In2BiF (P4/nmm)

In2BiF was modelled from In2AsF (Pmn21; itself made from InS by substitution) by replacing As by Bi.

How was it computed?
The geometry is from PBEsol (GPAW, 600 eV cutoff) under symmetry constraints. Values from the machine-learned potential SevenNet-l3i5 follow a separate relaxation.

Computing times, on virtual CPUs of a shared server
Method | k-points | One run
PBEsol (GPAW) | 10×3×10 | 3 min on 8 CPUs
r2SCAN (VASP) | 10×3×10 | not given
SevenNet-l3i5 | n/a | under 1 s on 1 CPU
One run is the wall time to compute the 8-atom cell from scratch, at fixed geometry with those k-points, plus any analysis of its bands, orbitals and charges, which differs between methods.

The density of states is a broadened average over interpolated bands, and can be 20% or more from the value at the Fermi level itself.

What does the calculation predict?
Method | Formation energy (eV/atom) | Volume per atom (Å³) | Density of states at E_F (states/eV per atom)
PBEsol | −0.767 | 24.81 | 0.26
SevenNet-l3i5 | −0.872 | 27.63 | n/a

It has no band gap in PBEsol.

What is known of its stability?
At 0 K, SevenNet-l3i5 finds it unstable, with imaginary vibration at the zone centre (down to 72i cm⁻¹).

Where are the atoms?
The crystal is tetragonal (P4/nmm). Its primitive cell in fractional coordinates:
a, b, c = 4.031, 12.213, 4.031 Å; α, β, γ = 90°, 90°, 90°
F 0 0 0.375
F 0.5 0 0.875
Bi 0 0.3219 0.875
Bi 0.5 0.6781 0.375
In 0 0.8866 0.875
In 0 0.5771 0.875
In 0.5 0.1134 0.375
In 0.5 0.4229 0.375